Relaxed structures: BaFe2As2

Films of BaFe2As2 with (100) faces were cut to different thicknesses. Each has the bulk's composition, and bare surfaces. The in-plane lattice was held at the bulk's, and all atoms relaxed.

The (100) surface of BaFe2As2 (I4/mmm), 3.9 Å film, relaxed in PBEsol (doubtful):
10
Lattice="3.9008 0 0 0 12.3534 0 0 0 14.9508" pbc="T T F"
As 1.95 3.039 5.764
As 1.95 9.314 5.764
Fe 0 3.181 6.934
Fe 0 9.173 6.934
Ba 1.95 6.177 7.446
Ba 0 0 7.505
Fe 1.95 2.996 8.017
Fe 1.95 9.357 8.017
As 0 3.138 9.187
As 0 9.216 9.187

The (100) surface of BaFe2As2 (I4/mmm), 5.9 Å film, spin-polarized, relaxed in PBEsol:
15
Lattice="3.9008 0 0 0 12.3534 0 0 0 16.9017" pbc="T T F"
As 1.95 2.211 6.318
Ba 1.95 6.177 6.257
As 1.95 10.143 6.318
Fe 0 2.913 7.183
Fe 0 9.441 7.183
Ba 0 0 8.451
Fe 1.95 3.381 8.451
As 0 4.838 8.451
As 0 7.516 8.451
Fe 1.95 8.972 8.451
Fe 0 2.913 9.719
Fe 0 9.441 9.719
As 1.95 2.211 10.584
Ba 1.95 6.177 10.644
As 1.95 10.143 10.584

The (100) surface of BaFe2As2 (I4/mmm), 7.8 Å film, spin-polarized, relaxed in PBEsol:
20
Lattice="3.9008 0 0 0 12.3534 0 0 0 18.8525" pbc="T T F"
As 1.95 2.544 6.342
As 1.95 9.81 6.342
Ba 1.95 6.177 6.584
Fe 0 3.451 7.104
Fe 0 8.903 7.104
Ba 0 0 7.518
Fe 1.95 3.389 8.571
Fe 1.95 8.964 8.571
As 0 4.675 9.013
As 0 7.678 9.013
As 1.95 1.502 9.84
As 1.95 10.852 9.84
Fe 0 2.787 10.281
Fe 0 9.566 10.281
Ba 1.95 6.177 11.335
Fe 1.95 2.726 11.748
Fe 1.95 9.628 11.748
Ba 0 0 12.269
As 0 3.633 12.511
As 0 8.72 12.511
